Computed properties of Nb3Ge (Cmcm)

Nb3Ge was derived from Ti3Ge (Cmcm) by replacing Ti by Nb.

Method
Our DFT code relaxed the cell in r2SCAN, with our DFT code's soft PAW datasets, plane waves to 500 eV, Gaussian smearing of 0.1 eV. A copy was also relaxed with the hybrid HSE06 (our DFT code), PBEsol (our DFT code) and the machine-learned potential PET-MAD-S 1.6.

Computing times, on virtual CPUs of a shared AMD EPYC server
Method | k-points | One run
r2SCAN (our DFT code) | 7×7×8 | 73 s on 1 CPU
r2SCAN (GPAW) | 7×7×8 | not given
PBEsol (our DFT code) | 7×7×8 | 50 s on 1 CPU
r2SCAN+D3(BJ)-ATM (our DFT code) | 7×7×8 | 41 s on 1 CPU
HSE06 (our DFT code) | 6×6×7 | 48 s on 6 CPUs
HSE12s (our DFT code) | 6×6×7 | 58 s on 6 CPUs
PET-MAD-S 1.6 | n/a | under 1 s on 1 CPU
PBEsol+DMFT (w2dynamics) | 8×6×6 | not given
One run is the wall time to compute the 8-atom cell from scratch, at fixed geometry with those k-points, plus any analysis of its bands, orbitals and charges, which differs between methods. DMFT's k-points and times are for primitive cells, which can have fewer atoms, and one run covers its bands and all the iterations of its loop.

HSE06 tends to make a metal's bands too wide and its moments too large, so a GGA is often nearer to measurement. The density of states is a broadened average over interpolated bands, and can be 20% or more from the value at the Fermi level itself.

Structure
The crystal is orthorhombic (Cmcm). Its primitive cell in extended XYZ format, in Å:
8
Lattice="3.0332 -4.7718 0 3.0332 4.7718 0 0 0 4.7274" pbc="T T T"
Nb 3.033 -3.508 3.546
Nb 3.033 3.508 1.182
Nb 4.503 -1.021 3.546
Nb 1.563 1.021 1.182
Nb 4.503 1.021 1.182
Nb 1.563 -1.021 3.546
Ge 3.033 1.466 3.546
Ge 3.033 -1.466 1.182

Stability
At 0 K, PBEsol finds no imaginary vibration at the zone centre.

Properties
Property | r2SCAN | HSE06 | PBEsol | PET-MAD-S 1.6
Formation energy (eV/atom) | −0.298 | −0.355 | −0.292 | −0.253
Volume per atom (Å³) | 17.11 | 16.92 | 16.70 | 17.14
Bulk modulus (GPa) | n/a | n/a | n/a | 157
Density of states within 0.4 eV of E_F (states/eV per atom) | 0.63 | 0.49 | 0.68 | n/a

It has no band gap in r2SCAN, and the states at the Fermi level are mainly Nb d. It has none in HSE06 or HSE12s either. Dynamical mean-field theory (PBEsol+DMFT in w2dynamics; U = 3 eV and J = 0.48 eV on Nb d) describes the paramagnet at 600 K. Such results depend on U and J. The paramagnet is a Fermi liquid. It has a mass enhancement of 1.1 and no large unscreened d moment.

Experiment
A sample of this composition has been made, with a cell that fits Pm-3n (quoted by Flükiger, 1987).